Relaxed structures: Pt5InP

In Pt5InP, every In atom was replaced by Al or Ga. Each began in the structure of Pt5InP, and the atoms and the lattice relaxed within its symmetry.

Pt5InP (P4/mmm), relaxed in PBEsol (VASP):
{"group": "P4/mmm", "cell": {"a": 3.947, "c": 6.98}, "sites": [["In", "1c", 0.5, 0.5, 0], ["P", "1b", 0, 0, 0.5], ["Pt", "1a", 0, 0, 0], ["Pt", "4i", 0, 0.5, 0.2974]]}

Pt5InP (P4/mmm), relaxed in LDA (ABINIT):
{"group": "P4/mmm", "cell": {"a": 3.919, "c": 6.934}, "sites": [["In", "1c", 0.5, 0.5, 0], ["P", "1b", 0, 0, 0.5], ["Pt", "1a", 0, 0, 0], ["Pt", "4i", 0, 0.5, 0.2971]]}

Pt5InP (P4/mmm), relaxed in optB88-vdW (SIESTA):
{"group": "P4/mmm", "cell": {"a": 4.013, "c": 7.128}, "sites": [["In", "1c", 0.5, 0.5, 0], ["P", "1b", 0, 0, 0.5], ["Pt", "1a", 0, 0, 0], ["Pt", "4i", 0, 0.5, 0.2975]]}

Pt5AlP (P4/mmm), relaxed in PBEsol (VASP):
{"group": "P4/mmm", "cell": {"a": 3.901, "c": 6.793}, "sites": [["Al", "1c", 0.5, 0.5, 0], ["P", "1b", 0, 0, 0.5], ["Pt", "1a", 0, 0, 0], ["Pt", "4i", 0, 0.5, 0.2873]]}

Pt5AlP (P4/mmm), relaxed in LDA (ABINIT):
{"group": "P4/mmm", "cell": {"a": 3.874, "c": 6.752}, "sites": [["Al", "1c", 0.5, 0.5, 0], ["P", "1b", 0, 0, 0.5], ["Pt", "1a", 0, 0, 0], ["Pt", "4i", 0, 0.5, 0.2872]]}

Pt5AlP (P4/mmm), relaxed in optB88-vdW (SIESTA):
{"group": "P4/mmm", "cell": {"a": 3.966, "c": 6.914}, "sites": [["Al", "1c", 0.5, 0.5, 0], ["P", "1b", 0, 0, 0.5], ["Pt", "1a", 0, 0, 0], ["Pt", "4i", 0, 0.5, 0.2858]]}

Pt5GaP (P4/mmm), relaxed in PBEsol (VASP):
{"group": "P4/mmm", "cell": {"a": 3.899, "c": 6.848}, "sites": [["Ga", "1c", 0.5, 0.5, 0], ["P", "1b", 0, 0, 0.5], ["Pt", "1a", 0, 0, 0], ["Pt", "4i", 0, 0.5, 0.2902]]}

Pt5GaP (P4/mmm), relaxed in LDA (ABINIT):
{"group": "P4/mmm", "cell": {"a": 3.871, "c": 6.805}, "sites": [["Ga", "1c", 0.5, 0.5, 0], ["P", "1b", 0, 0, 0.5], ["Pt", "1a", 0, 0, 0], ["Pt", "4i", 0, 0.5, 0.2899]]}

Pt5GaP (P4/mmm), relaxed in optB88-vdW (SIESTA):
{"group": "P4/mmm", "cell": {"a": 3.963, "c": 6.995}, "sites": [["Ga", "1c", 0.5, 0.5, 0], ["P", "1b", 0, 0, 0.5], ["Pt", "1a", 0, 0, 0], ["Pt", "4i", 0, 0.5, 0.29]]}

Pt5AlP (P4/mmm), held on the lattice of Pt5InP, relaxed in PBEsol (VASP):
{"group": "P4/mmm", "cell": {"a": 3.947, "c": 6.98}, "sites": [["Al", "1c", 0.5, 0.5, 0], ["P", "1b", 0, 0, 0.5], ["Pt", "1a", 0, 0, 0], ["Pt", "4i", 0, 0.5, 0.2876]]}

Pt5AlP (P4/mmm), held on the lattice of Pt5InP, relaxed in LDA (ABINIT):
{"group": "P4/mmm", "cell": {"a": 3.918, "c": 6.934}, "sites": [["Al", "1c", 0.5, 0.5, 0], ["P", "1b", 0, 0, 0.5], ["Pt", "1a", 0, 0, 0], ["Pt", "4i", 0, 0.5, 0.2874]]}

Pt5AlP (P4/mmm), held on the lattice of Pt5InP, relaxed in r2SCAN (VASP):
{"group": "P4/mmm", "cell": {"a": 3.968, "c": 7.027}, "sites": [["Al", "1c", 0.5, 0.5, 0], ["P", "1b", 0, 0, 0.5], ["Pt", "1a", 0, 0, 0], ["Pt", "4i", 0, 0.5, 0.287]]}

Pt5AlP (P4/mmm), held on the lattice of Pt5InP, relaxed in optB88-vdW (SIESTA):
{"group": "P4/mmm", "cell": {"a": 4.013, "c": 7.128}, "sites": [["Al", "1c", 0.5, 0.5, 0], ["P", "1b", 0, 0, 0.5], ["Pt", "1a", 0, 0, 0], ["Pt", "4i", 0, 0.5, 0.2854]]}
